Relaxed structures: La2AgCu3As4

One point defect at a time was put into La2AgCu3As4: Cu vacancy (4-fold site); O interstitial. The perfect cell has 30 atoms. Its lattice was held, and the atoms relaxed.

La2AgCu3As4 (P-4m2), relaxed in r2SCAN:
{"group": "P-4m2", "cell": {"a": 4.423, "c": 9.873}, "sites": [["Ag", "1b", 0.5, 0.5, 0], ["As", "1c", 0.5, 0.5, 0.5], ["As", "1d", 0, 0, 0.5], ["As", "2g", 0, 0.5, 0.146], ["Cu", "1a", 0, 0, 0], ["Cu", "2g", 0, 0.5, 0.387], ["La", "2g", 0, 0.5, 0.7369]]}

La2AgCu3As4 (P-4m2), relaxed in PBEsol:
{"group": "P-4m2", "cell": {"a": 4.365, "c": 9.774}, "sites": [["Ag", "1b", 0.5, 0.5, 0], ["As", "1c", 0.5, 0.5, 0.5], ["As", "1d", 0, 0, 0.5], ["As", "2g", 0, 0.5, 0.1445], ["Cu", "1a", 0, 0, 0], ["Cu", "2g", 0, 0.5, 0.3851], ["La", "2g", 0, 0.5, 0.7394]]}

La2AgCu3As4 (P-4m2), relaxed in r2SCAN+D3(BJ)-ATM:
{"group": "P-4m2", "cell": {"a": 4.401, "c": 9.834}, "sites": [["Ag", "1b", 0.5, 0.5, 0], ["As", "1c", 0.5, 0.5, 0.5], ["As", "1d", 0, 0, 0.5], ["As", "2g", 0, 0.5, 0.1459], ["Cu", "1a", 0, 0, 0], ["Cu", "2g", 0, 0.5, 0.3866], ["La", "2g", 0, 0.5, 0.7374]]}

A neutral Cu vacancy (4-fold site) in La2AgCu3As4 (P-4m2), 30-atom cell, relaxed in r2SCAN:
{"group": "C222", "cell": {"a": 6.255, "b": 18.764, "c": 9.873}, "sites": [["Ag", "2b", 0, 0.5, 0], ["Ag", "4g", 0, 0.1637, 0], ["As", "2c", 0, 0.5, 0.5], ["As", "2d", 0, 0, 0.5], ["As", "4h", 0, 0.1665, 0.5], ["As", "4h", 0, 0.3327, 0.5], ["As", "4k", 0.25, 0.25, 0.1442], ["As", "8l", 0.2378, 0.4133, 0.8528], ["Cu", "4g", 0, 0.3306, 0], ["Cu", "4k", 0.25, 0.25, 0.3847], ["Cu", "8l", 0.2479, 0.4161, 0.6125], ["La", "4k", 0.25, 0.25, 0.7396], ["La", "8l", 0.2489, 0.0827, 0.2571]]}

A neutral Cu vacancy (4-fold site) in La2AgCu3As4 (P-4m2), 30-atom cell, relaxed in PBEsol:
{"group": "C222", "cell": {"a": 6.173, "b": 18.518, "c": 9.774}, "sites": [["Ag", "2b", 0, 0.5, 0], ["Ag", "4g", 0, 0.1646, 0], ["As", "2c", 0, 0.5, 0.5], ["As", "2d", 0, 0, 0.5], ["As", "4h", 0, 0.1665, 0.5], ["As", "4h", 0, 0.3329, 0.5], ["As", "4k", 0.25, 0.25, 0.143], ["As", "8l", 0.2411, 0.4142, 0.8552], ["Cu", "4g", 0, 0.3313, 0], ["Cu", "4k", 0.25, 0.25, 0.3833], ["Cu", "8l", 0.2481, 0.4162, 0.6147], ["La", "4k", 0.25, 0.25, 0.7414], ["La", "8l", 0.2486, 0.0828, 0.2555]]}

A neutral Cu vacancy (4-fold site) in La2AgCu3As4 (P-4m2), 30-atom cell, relaxed in r2SCAN+D3(BJ)-ATM:
{"group": "C222", "cell": {"a": 6.224, "b": 18.671, "c": 9.834}, "sites": [["Ag", "2b", 0, 0.5, 0], ["Ag", "4g", 0, 0.1639, 0], ["As", "2c", 0, 0.5, 0.5], ["As", "2d", 0, 0, 0.5], ["As", "4h", 0, 0.1665, 0.5], ["As", "4h", 0, 0.3328, 0.5], ["As", "4k", 0.25, 0.25, 0.1442], ["As", "8l", 0.2391, 0.4136, 0.8531], ["Cu", "4g", 0, 0.3308, 0], ["Cu", "4k", 0.25, 0.25, 0.3844], ["Cu", "8l", 0.2479, 0.4161, 0.6129], ["La", "4k", 0.25, 0.25, 0.7399], ["La", "8l", 0.2483, 0.0826, 0.2564]]}

A neutral O interstitial in La2AgCu3As4 (P-4m2), 30-atom cell, relaxed in r2SCAN:
31
Lattice="4.4226 4.4226 0 -8.8452 4.4226 0 0 0 9.8729" pbc="T T T"
Ag -2.229 6.832 0.013
Cu -0.022 0.082 0.081
Cu -4.418 3.959 0.245
As -6.595 4.639 1.4
As -2.258 4.57 1.413
As 2.18 4.578 1.472
La -4.43 2.215 2.645
La 0.001 2.287 2.613
La -4.419 6.723 2.597
Cu -6.577 4.51 3.781
Cu -2.246 4.461 3.805
Cu 2.186 4.481 3.836
As 0.022 0.134 4.857
As -2.253 2.271 4.945
As 2.23 2.288 4.927
As -0.039 4.429 4.939
As -2.195 6.721 4.896
As -4.414 4.507 4.953
Cu -4.372 6.862 5.981
Cu -0.012 2.265 6.069
Cu -0.049 6.627 6.082
La 2.188 4.489 7.203
La -6.475 4.527 7.296
La -2.342 4.458 7.332
As 0.018 2.077 8.434
O -4.411 4.967 8.369
As -4.39 6.926 8.354
As -0.014 6.32 8.466
Ag 2.253 2.468 9.839
Cu -0.01 4.227 9.841
Ag -2.191 2.355 9.855

A neutral O interstitial in La2AgCu3As4 (P-4m2), 30-atom cell, relaxed in PBEsol:
31
Lattice="4.3648 4.3648 0 -8.7297 4.3648 0 0 0 9.7743" pbc="T T T"
Ag -2.205 6.727 0.005
Cu -0.027 0.105 0.081
Cu -4.362 3.915 0.242
As -2.22 4.506 1.385
As 2.147 4.514 1.443
As -6.517 4.572 1.372
La -4.358 6.639 2.541
La -4.374 2.19 2.597
La 0.001 2.263 2.567
Cu -2.213 4.404 3.747
Cu -6.495 4.452 3.723
Cu 2.161 4.428 3.782
As 0.022 0.13 4.812
As -2.167 6.629 4.845
As -2.221 2.245 4.896
As 2.2 2.258 4.875
As -4.359 4.445 4.904
As -0.033 4.382 4.893
Cu -4.32 6.757 5.938
Cu -0.01 2.241 6.02
Cu -0.046 6.547 6.043
La 2.173 4.424 7.164
La -6.415 4.466 7.239
La -2.303 4.397 7.277
O -4.361 4.849 8.266
As -4.334 6.858 8.291
As 0.02 2.085 8.356
As -0.008 6.243 8.402
Ag 2.226 2.416 9.742
Ag -2.155 2.308 9.76
Cu -0.007 4.186 9.77

A neutral O interstitial in La2AgCu3As4 (P-4m2), 30-atom cell, relaxed in r2SCAN+D3(BJ)-ATM:
31
Lattice="4.4007 4.4007 0 -8.8014 4.4007 0 0 0 9.8336" pbc="T T T"
Ag -2.219 6.797 0.01
Cu -0.021 0.077 0.083
Cu -4.397 3.946 0.25
As -2.243 4.548 1.407
As -6.564 4.616 1.394
As 2.168 4.555 1.465
La -4.409 2.206 2.632
La 0 2.278 2.596
La -4.397 6.691 2.581
Cu -2.234 4.439 3.785
Cu -6.545 4.488 3.762
Cu 2.175 4.459 3.818
As 0.022 0.133 4.837
As -2.241 2.26 4.925
As 2.218 2.276 4.907
As -0.038 4.408 4.92
As -4.392 4.485 4.934
As -2.183 6.687 4.877
Cu -0.012 2.253 6.048
Cu -4.352 6.823 5.958
Cu -0.047 6.598 6.061
La 2.178 4.463 7.18
La -2.321 4.431 7.303
La -6.453 4.501 7.266
O -4.39 4.942 8.337
As -4.369 6.892 8.321
As 0.018 2.069 8.401
As -0.014 6.292 8.432
Ag -2.181 2.342 9.815
Ag 2.242 2.453 9.799
Cu -0.009 4.211 9.81
